Relaxed structures: Pt3In

In Pt3In, every Pt atom was replaced by Fe or Ni. Each began in the structure of Pt3In, and the atoms and the lattice relaxed within its symmetry.

Ni3In (Pm-3m), spin-polarized, relaxed in PBE (VASP):
{"group": "Pm-3m", "cell": {"a": 3.744}, "sites": [["In", "1a", 0, 0, 0], ["Ni", "3c", 0, 0.5, 0.5]]}

Fe3In (Pm-3m), held on the lattice of Pt3In, spin-polarized, relaxed in PBE (VASP):
{"group": "Pm-3m", "cell": {"a": 4.049}, "sites": [["Fe", "3c", 0, 0.5, 0.5], ["In", "1a", 0, 0, 0]]}
